Relaxed structures: Ga4Se3S

One point defect at a time was put into Ga4Se3S: Se-on-S antisite; Ga vacancy (site 1 of 4); Cu interstitial. The perfect cell has 32 atoms. Its lattice was held, and the atoms relaxed.

A neutral Ga vacancy (site 1 of 4) in Ga4Se3S (P3m1), 32-atom cell, relaxed in PBE+D3(BJ) (GPAW):
{"group": "P3m1", "cell": {"a": 7.479, "c": 15.779}, "sites": [["Ga", "1a", 0, 0, 0.0003], ["Ga", "1b", "1/3", "2/3", 0.4283], ["Ga", "1b", "1/3", "2/3", 0.5845], ["Ga", "3d", 0.001, 0.5005, 0.0796], ["Ga", "3d", 0.0016, 0.5008, 0.9228], ["Ga", "3d", 0.3348, 0.1674, 0.5849], ["Ga", "3d", 0.3351, 0.1675, 0.4283], ["S", "1c", "2/3", "1/3", 0.6525], ["S", "3d", 0.1665, 0.333, 0.6505], ["Se", "1b", "1/3", "2/3", 0.1561], ["Se", "1b", "1/3", "2/3", 0.8461], ["Se", "1c", "2/3", "1/3", 0.3501], ["Se", "3d", 0.1664, 0.3328, 0.3521], ["Se", "3d", 0.2961, 0.1481, 0.1296], ["Se", "3d", 0.2963, 0.1482, 0.873]]}

A neutral Cu interstitial in Ga4Se3S (P3m1), 32-atom cell, relaxed in PBE+D3(BJ) (GPAW):
{"group": "P3m1", "cell": {"a": 7.479, "c": 15.779}, "sites": [["Cu", "1a", 0, 0, 0.2724], ["Ga", "1a", 0, 0, 0.436], ["Ga", "1a", 0, 0, 0.5902], ["Ga", "1c", "2/3", "1/3", 0.0695], ["Ga", "1c", "2/3", "1/3", 0.9135], ["Ga", "3d", 0.0037, 0.5019, 0.5828], ["Ga", "3d", 0.0113, 0.5057, 0.4268], ["Ga", "3d", 0.1704, 0.3409, 0.9112], ["Ga", "3d", 0.178, 0.3561, 0.0659], ["S", "1b", "1/3", "2/3", 0.6507], ["S", "3d", 0.3372, 0.1686, 0.6483], ["Se", "1a", 0, 0, 0.1264], ["Se", "1a", 0, 0, 0.8409], ["Se", "1b", "1/3", "2/3", 0.3433], ["Se", "3d", 0.3345, 0.1672, 0.3512], ["Se", "3d", 0.5009, 0.0018, 0.1486], ["Se", "3d", 0.5015, 0.003, 0.8349]]}
